Tetragonal Cs3MnCu2F9 from first principles

The starting structure is that of K3MgCu2F9 (P4/mmm), with Mg replaced by Mn, and K replaced by Cs.

VASP relaxed the atoms and the lattice in PBE+U, with PBE PAW potentials (F, Mn_pv, Cu, Cs_sv), a 520 eV cutoff, Gaussian smearing of 0.05 eV, U = 3.9 eV on Mn d and 5×5×2 k-points along the computed cell's own vectors. r2SCAN was run once at that geometry, with no U, from the same starting spins. The spins are collinear and spin–orbit coupling is left out, so no moment has an orbital part. An atom's moment is the part within a sphere round it, so the atoms' moments needn't add up to the cell's. In a test, such moments on V to Ni lay typically 0.2 to 0.4 μB from measured ordered moments. In a test, a search of spin orders like the one below ended with antiparallel spins for three in four known antiferromagnets, and with parallel ones for seven in eight ferromagnets.

Computing times, on virtual CPUs of a shared Intel Xeon server
Method | k-points | Work | Runs | Total CPU time
PBE+U (VASP) | 5×5×2 | 1 cell of 15 atoms, relaxed | 9 | 2.1 h
r2SCAN (VASP) | 5×5×2 | 1 cell of 15 atoms, fixed geometry | 1 | 39 min
A total includes any relaxation, mostly from another method's geometry, and further runs for band edges, spin states, other properties or references, whose cells and meshes can differ.

A machine-learned potential finds that the relaxed structure, once disturbed, distorts and gains about 29 meV per atom or more. In a metal, r2SCAN tends to overstate moments. The PBE+U formation energy is against the pure elements, each relaxed by the same method but with no U on Mn. It includes the fitted corrections of Wang et al. (2021) that the Materials Project uses: −0.462 eV for each F and −1.668 eV for each Mn. In a test on known compounds, such values lay typically 0.05 eV per atom from measured enthalpies, and over 0.18 in one case of ten. It doesn't show whether the crystal is stable against other compounds.

Property | Method and value
Net spin moment of the 15-atom cell | PBE+U gives 3.00 μB, r2SCAN gives 3.00 μB
Formation energy | PBE+U gives −2.521 eV/atom
Volume | PBE+U gives 15.94 Å³ per atom

In PBE+U the state given has antiparallel spins that don't cancel, and no gap or one of under 0.1 eV. Its spins started with sizes of 5 μB on Mn and 1 μB on Cu. The crystal was first relaxed from a start with parallel spins, and two other patterns of signs were then tried at that geometry. The lower lay 25 meV per atom of Cu or Mn below the first state, so it was relaxed in its turn and is the one given. The first had parallel spins, with a net moment of 6.74 μB for this cell. An order that wasn't tried may lie lower. The relaxation kept the symmetry of the atoms and their starting spins. Any distortions of under 0.02 Å were then averaged out.

The crystal is tetragonal (P4/mmm). Its 15-atom cell in JSON:
{"lattice_angstrom": [[4.3246, 0.0, 0.0], [0.0, 4.3246, 0.0], [0.0, 0.0, 12.785]], "species": ["F", "F", "F", "F", "F", "F", "F", "F", "F", "Mn", "Cu", "Cu", "Cs", "Cs", "Cs"], "fractional": [[0.5, 0.0, 0.0], [0.5, 0.0, 0.3346], [0.5, 0.0, 0.6654], [0.5, 0.5, 0.8299], [0.5, 0.5, 0.1701], [0.5, 0.5, 0.5], [0.0, 0.5, 0.0], [0.0, 0.5, 0.3346], [0.0, 0.5, 0.6654], [0.5, 0.5, 0.0], [0.5, 0.5, 0.3366], [0.5, 0.5, 0.6634], [0.0, 0.0, 0.8264], [0.0, 0.0, 0.1736], [0.0, 0.0, 0.5]]}

Spin moments in μB, in the same order of atoms:
PBE+U: 0.02 −0.08 −0.08 −0.03 −0.03 −0.09 0.02 −0.08 −0.08 4.60 −0.68 −0.68 0.00 0.00 0.00
r2SCAN: 0.04 −0.07 −0.07 −0.02 −0.02 −0.09 0.04 −0.07 −0.07 4.50 −0.69 −0.69 0.00 0.00 0.00